Magnetic moments of Nd3MnGa10 (Pmmm)

The starting structure is that of Nd3NiGa10 (Pmmm), with Ni replaced by Mn.

Method
VASP relaxed the atoms and the lattice in PBE, with PBE PAW potentials (Mn_pv, Ga_d, Nd_3), a 520 eV cutoff, Gaussian smearing of 0.1 eV and 6×6×1 k-points along the computed cell's own vectors. The spins are collinear and spin–orbit coupling is left out, so no moment has an orbital part. An atom's moment is the part within a sphere round it, so the atoms' moments needn't add up to the cell's. In a test, such moments on V to Ni lay typically 0.2 to 0.4 μB from measured ordered moments. In a test, a search of spin orders like the one below ended with antiparallel spins for three in four known antiferromagnets, and with parallel ones for seven in eight ferromagnets.

Computing times, on virtual CPUs of a shared server
Method | k-points | Work | Runs | Total CPU time
PBE (VASP) | 6×6×1 | 1 cell of 28 atoms, relaxed | 8 | 19 h
A total includes any relaxation, mostly from another method's geometry, and further runs for band edges, spin states, other properties or references, whose cells and meshes can differ.

The 4f electrons of Nd are frozen in the core, as in Nd³⁺, so no computed moment includes theirs. By Hund's rules the free ion has 3.27 μB, from spin and orbit together, and a crystal's field can lower that. The PBE formation energy is against the pure elements, each relaxed by the same method, and has no fitted corrections. In a test on known compounds, such values lay typically 0.05 eV per atom from measured enthalpies, and over 0.18 in one case of ten. It doesn't show whether the crystal is stable against other compounds.

Structure
The crystal is orthorhombic (Pmmm). Its 28-atom cell in fractional coordinates:
a, b, c = 4.242, 4.274, 31.621 Å; α, β, γ = 90°, 90°, 90°
Mn 0 0 0
Mn 0 0 0.5
Ga 0.5 0.5 0.9039
Ga 0.5 0.5 0.5961
Ga 0.5 0.5 0.8269
Ga 0.5 0.5 0.6731
Ga 0.5 0 0.7891
Ga 0.5 0 0.7109
Ga 0.5 0 0.9541
Ga 0.5 0 0.5459
Ga 0 0.5 0.9546
Ga 0 0.5 0.5454
Ga 0.5 0.5 0.4039
Ga 0.5 0.5 0.0961
Ga 0.5 0.5 0.3269
Ga 0.5 0.5 0.1731
Ga 0.5 0 0.2891
Ga 0.5 0 0.2109
Ga 0.5 0 0.4541
Ga 0.5 0 0.0459
Ga 0 0.5 0.4546
Ga 0 0.5 0.0454
Nd 0 0.5 0.75
Nd 0 0 0.8724
Nd 0 0 0.6276
Nd 0 0.5 0.25
Nd 0 0 0.3724
Nd 0 0 0.1276

Spin moments in μB, without the 4f electrons of Nd, in the same order of atoms:
PBE: 2.71 −2.71 0.01 −0.01 0.00 0.00 0.00 0.00 −0.03 0.03 −0.03 0.03 −0.01 0.01 0.00 0.00 0.00 0.00 0.03 −0.03 0.03 −0.03 0.00 −0.03 0.03 0.00 0.03 −0.03

Results
Property | Method and value
Net spin moment of the 28-atom cell, without the 4f electrons of Nd | PBE gives 0.00 μB
Formation energy | PBE gives −0.476 eV/atom
Volume | PBE gives 20.47 Å³ per atom

In PBE the state given has antiparallel spins that cancel, and no gap or one of under 0.1 eV. Its spins started with sizes of 4 μB on Mn. The cell was doubled to hold this order. The crystal was first relaxed from a start with parallel spins, and two other patterns of signs were then tried at that geometry. The lower lay 10 meV per atom of Mn below the first state, so it was relaxed in its turn and is the one given. The first had parallel spins, with a net moment of 5.32 μB for this cell. So small a difference leaves the true order open. The relaxation kept the symmetry of the atoms and their starting spins. Any distortions of under 0.02 Å were then averaged out.